Orthorhombic AuAgIn8 from first principles

AuAgIn8 was built from AuCuIn8 (C2; itself made from AuSn4 by substitution) by replacing Cu by Ag.

PBE: plane-wave DFT (GPAW), gave the structure
MACE-MPA-0: machine-learned potential, relaxed for itself

Computing times, on virtual CPUs of a shared server
Method | k-points | One run
PBE (GPAW) | 5×5×5 | 2.7 min on 6 CPUs
rSCAN (VASP) | 5×5×5 | not given
MACE-MPA-0 | n/a | under 1 s on 1 CPU
One run is the wall time to compute the 10-atom cell from scratch, at fixed geometry with those k-points, plus any analysis of its bands, orbitals and charges, which differs between methods.

The density of states is a broadened average over interpolated bands, and can be 20% or more from the value at the Fermi level itself. A review of the runs doubts the density of states from PBE (GPAW), PBEsol (SIESTA) and rSCAN (VASP), as the k-mesh, or the interpolation on it, may be too coarse.

Property | PBE | MACE-MPA-0
Formation energy (eV/atom) | −0.064 | −0.062
Volume per atom (Å³) | 25.90 | 25.76
Bulk modulus (GPa) | n/a | 40
Density of states at E_F (states/eV per atom) | 0.40 | n/a
Highest phonon at Γ (cm⁻¹) | n/a | 132

It has no band gap in PBE.

At 0 K, local-orbital PBEsol in the program SIESTA finds no imaginary vibration at the zone centre.

The crystal is orthorhombic (C222). Its primitive cell in POSCAR format:
AuAgIn8
1.0
3.2884 -6.0247 0
3.2884 6.0247 0
0 0 6.5371
Ag In Au
1 8 1
Direct
0.508 0.492 0.5
0.5466 0.7943 0.8287
0.2057 0.4534 0.1713
0.0448 0.2926 0.6726
0.7074 0.9552 0.3274
0.9713 0.6913 0.6726
0.3087 0.0287 0.3274
0.4694 0.1897 0.8287
0.8103 0.5306 0.1713
0.008 0.992 0